Crystal record: Ti5C4N (Immm)

The starting structure is a calculated one from the Alexandria database (agm006133049).

We optimised the atoms and lattice with plane-wave r2SCAN in VASP, keeping the symmetry. For comparison we relaxed it with PBEsol (VASP) and the machine-learned potential MACE-MPA-0.

Computing times, on virtual CPUs of a shared AMD EPYC server
Method | k-points | One run
r2SCAN (VASP) | 10×10×10 | not given
r2SCAN (GPAW) | 10×10×10 | 49 min on 8 CPUs
PBEsol (VASP) | 10×10×10 | not given
OFR2 (VASP) | 10×10×10 | not given
revTPSS (VASP) | 10×10×10 | not given
MACE-MPA-0 | n/a | under 1 s on 1 CPU
One run is the wall time to compute the 10-atom cell from scratch, at fixed geometry with those k-points, plus any analysis of its bands, orbitals and charges, which differs between methods.

The formation energy's elemental references include diamond-cubic C. The density of states is a broadened average over interpolated bands, and can be 20% or more from the value at the Fermi level itself. The k-mesh alone can make changes of about 3% in the density of states, so its trend here is hardly resolved.

The crystal is orthorhombic (Immm). Its primitive cell in JSON:
{"lattice_angstrom": [[0.0, -3.0517, 0.0], [0.0, 0.0, 4.3066], [-7.6315, 1.5258, -2.1533]], "species": ["C", "C", "C", "C", "N", "Ti", "Ti", "Ti", "Ti", "Ti"], "fractional": [[0.4008, 0.9008, 0.8016], [0.5992, 0.0992, 0.1984], [0.1986, 0.6986, 0.3972], [0.8014, 0.3014, 0.6028], [0.0, 0.5, 0.0], [0.0, 0.0, 0.0], [0.8001, 0.8001, 0.6002], [0.1999, 0.1999, 0.3998], [0.601, 0.601, 0.2021], [0.399, 0.399, 0.7979]]}

Property | Method and value
Formation energy (eV/atom) | r2SCAN gives −1.263, PBEsol gives −1.152, MACE-MPA-0 gives −1.073
Volume per atom (Å³) | r2SCAN gives 10.03, PBEsol gives 9.78, MACE-MPA-0 gives 10.05
Bulk modulus (GPa) | MACE-MPA-0 gives 284
Density of states at E_F (states/eV per atom) | r2SCAN gives 0.18, PBEsol gives 0.20

It has no band gap in r2SCAN, and the states at the Fermi level are mainly Ti d.

A sample of this composition has been made, with a cell that fits Fm-3m (Kickinger, 2018).

At 0 K, MACE-MPA-0 finds no imaginary vibration in a supercell of 80 atoms.